Computed properties of LaPdGe2 (Cmcm)

The starting structure is a calculated one from the Open Quantum Materials Database.

Structure relaxed by r2SCAN in our DFT code. Also run on that structure: the hybrid HISS (our DFT code). Relaxed separately: PBEsol (our DFT code) and the machine-learned potential PET-MAD-S 1.6.

Computing times, on virtual CPUs of a shared AMD EPYC server
Method | k-points | One run
r2SCAN (our DFT code) | 8×8×8 | 2.3 min on 1 CPU
r2SCAN (GPAW) | 8×8×8 | not given
PBEsol (our DFT code) | 8×8×8 | 83 s on 1 CPU
r2SCAN+D3(BJ) (our DFT code) | 8×8×8 | 79 s on 1 CPU
HSE06 (our DFT code) | 8×8×8 | 2.6 min on 12 CPUs
HISS (our DFT code) | 8×8×8 | 2.2 min on 12 CPUs
PET-MAD-S 1.6 | n/a | under 1 s on 1 CPU
PBEsol+DMFT (w2dynamics) | 8×8×8 | not given
One run is the wall time to compute the 8-atom cell from scratch, at fixed geometry with those k-points, plus any analysis of its bands, orbitals and charges, which differs between methods. DMFT's k-points and times are for primitive cells, which can have fewer atoms, and one run covers its bands and all the iterations of its loop.

HISS tends to make a metal's bands too wide and its moments too large, so a GGA is often nearer to measurement. HISS is a doubly range-separated hybrid on PBE, with exact exchange only at middle range. The density of states is a broadened average over interpolated bands, and can be 20% or more from the value at the Fermi level itself.

data_LaPdGe2
_symmetry_space_group_name_H-M 'Cmcm'
_symmetry_Int_Tables_number 63
_cell_length_a 4.409
_cell_length_b 17.438
_cell_length_c 4.402
_cell_angle_alpha 90
_cell_angle_beta 90
_cell_angle_gamma 90
loop_
_atom_site_label
_atom_site_fract_x
_atom_site_fract_y
_atom_site_fract_z
Ge1 0 0.4633 0.25
Ge2 0 0.7497 0.25
Pd1 0 0.3215 0.25
La1 0 0.1077 0.25

At 0 K, PBEsol finds no imaginary vibration at the zone centre, though PET-MAD-S 1.6 finds a vibration that is very soft or unstable.

Formation energy (eV/atom): r2SCAN gives −0.890, PBEsol gives −0.888, PET-MAD-S 1.6 gives −0.872
Volume per atom (Å³): r2SCAN gives 21.15, PBEsol gives 20.56, PET-MAD-S 1.6 gives 21.09
Bulk modulus (GPa): PBEsol gives 101
Density of states at E_F (states/eV per atom): r2SCAN gives 0.37, PBEsol gives 0.39, HISS gives 0.29
Shear modulus (GPa): PBEsol gives 43
Debye temperature from elasticity (K): PBEsol gives 285
Highest phonon at Γ (cm⁻¹): PBEsol gives 243, PET-MAD-S 1.6 gives 220

It has no band gap in r2SCAN. It has none in HSE06 or HISS either. Dynamical mean-field theory (PBEsol+DMFT in w2dynamics; U = 5.1 eV and J = 0.7 eV on Pd d; no 4f states) describes the paramagnet at 600 K. Such results depend on U and J. The paramagnet is a Fermi liquid. It has a mass enhancement of 1.0 and no large unscreened d moment.